Computed properties of PbHg3S2Se2 (Pmm2)

This crystal was derived from MgCd3S2Se2 (Fmm2; itself made from CdSe by substitution) by replacing Cd by Hg, then replacing Mg by Pb, then rearranging the Pb and Hg atoms into a pattern of space group Amm2.

Method
We optimised the atoms and lattice with plane-wave HSE06 in VASP, keeping the symmetry. For comparison we relaxed it with r2SCAN (VASP).

Computing times, on virtual CPUs of a shared Intel Xeon server
Method | k-points | One run
HSE06 (VASP) | 2×2×2 | 4 min on 16 CPUs
r2SCAN (VASP) | 4×4×3 | 2.6 min on 8 CPUs
TPSS (VASP) | 4×4×3 | 5.6 min on 4 CPUs
mTASK (VASP) | 4×4×3 | 3.6 min on 4 CPUs
M08-HX (VASP) | 2×2×2 | 5.4 min on 12 CPUs
One run is the wall time to compute the 16-atom cell from scratch, at fixed geometry with those k-points, plus any analysis of its bands, orbitals and charges, which differs between methods. Semilocal runs correct the energies, forces and stresses of HSE06 (VASP) for a coarse k-mesh, and a single run's time leaves them out.

Spin-orbit coupling is left out of the properties listed below, though the crystal holds Hg and Pb. The formation energy's elemental references include the S8 molecule. The HSE06 k-mesh is coarse, which can put its gap about 0.05 eV off.

Structure
The crystal is orthorhombic (Pmm2). Its 16-atom cell in extended XYZ format, in Å:
16
Lattice="-4.3764 0 6.2278 -4.3764 0 -6.2278 0 -8.8313 0" pbc="T T T"
Pb -4.376 -4.416 -3.261
Pb -4.376 -4.416 2.967
Hg -4.376 0 3.111
Hg -2.188 -6.786 0.076
Hg -6.565 -2.045 0.076
Hg -6.565 -6.786 0.076
Hg -2.188 -2.045 0.076
Hg -4.376 0 -3.117
S -2.188 -4.416 1.228
S -6.565 0 1.666
S -6.565 -4.416 1.228
S -2.188 0 1.666
Se -4.376 -6.758 4.779
Se -4.376 -2.073 -1.449
Se -4.376 -2.073 4.779
Se -4.376 -6.758 -1.449

Stability
At 0 K, the machine-learned potential PET-OMAD-S finds it unstable against strain. In HSE06 another ordering, of space group Pmm2, lies 13 meV/atom lower.

Properties
Method | Band gap (eV) | Formation energy (eV/atom) | Volume per atom (Å³) | Harmonic-mean electron mass (m_e)
HSE06 | 1.14 | −0.260 | 30.09 | n/a
r2SCAN | 0.73 | −0.246 | 30.12 | 0.473

M08-HX typically makes a semiconductor's gap 2.1 eV too wide. The hybrid M08-HX in the program VASP disagrees on the band gap, giving 3.15 eV.